Pt4S3Se3Te2 (Cm)

The starting structure is that of PtSe2 (P-3m1), with 3/8 of the Se replaced by S and 1/4 of the Se replaced by Te in one ordered arrangement.

How was it computed?
We optimised the atoms and lattice with plane-wave r2SCAN+D3(BJ) in our DFT code, keeping the symmetry. We then ran the hybrid HSE06+D3(BJ) (our DFT code) on the result. For comparison we relaxed it with rVV10 (our DFT code).

Computing times, on virtual CPUs of a shared AMD EPYC server
Method | k-points | One run
r2SCAN+D3(BJ) (our DFT code) | 9×5×3 | 4.3 min on 1 CPU
r2SCAN+D3(BJ) (GPAW) | 9×5×3 | not given
rVV10 (our DFT code) | 9×5×3 | 2.8 min on 1 CPU
rMGGAC (VASP) | 9×5×3 | not given
r2SCAN+SOC (our DFT code) | 9×5×3 | 3.5 min on 4 CPUs
HSE06+D3(BJ) (our DFT code) | 9×5×3 | 3.4 min on 8 CPUs
One run is the wall time to compute the 12-atom cell from scratch, at fixed geometry with those k-points, plus any analysis of its bands, orbitals and charges, which differs between methods.

The formation energy's elemental references include the S8 molecule. HSE06+D3(BJ) tends to make a metal's bands too wide and its moments too large, so a GGA is often nearer to measurement. The density of states is a broadened average over interpolated bands, and can be 20% or more from the value at the Fermi level itself.

Where are the atoms?
The crystal is monoclinic (Cm). Its primitive cell in extended XYZ format, in Å:
12
Lattice="0 -3.7371 0 1.7514 0 -6.2216 9.1932 1.8685 5.8446" pbc="T T T"
S 2.485 -1.869 -4.894
S 8.358 0 4.481
S 9.161 -1.869 1.408
Se 4.155 -1.869 -0.018
Se 1.771 0 -1.717
Se 5.998 -1.869 2.758
Te 4.741 0 -3.201
Te 7.143 0 -0.31
Pt 10.871 -1.869 -0.366
Pt 10.031 0 2.718
Pt 5.943 -1.869 -1.752
Pt 5.081 0 1.366

What does the calculation predict?
Property | Method and value
Formation energy (eV/atom) | r2SCAN+D3(BJ) gives −0.422, rVV10 gives −0.355
Volume per atom (Å³) | r2SCAN+D3(BJ) gives 21.00, rVV10 gives 21.90
Bulk modulus (GPa) | rVV10 gives 52
Density of states within 0.4 eV of E_F (states/eV per atom) | r2SCAN+D3(BJ) gives 0.27, HSE06+D3(BJ) gives 0.17, rVV10 gives 0.36
Shear modulus (GPa) | rVV10 gives 30
Highest phonon at Γ (cm⁻¹) | rVV10 gives 287

It has no band gap in r2SCAN+D3(BJ). It has none in HSE06+D3(BJ) either.

What is known of its stability?
At 0 K, rVV10 finds no imaginary vibration at the zone centre.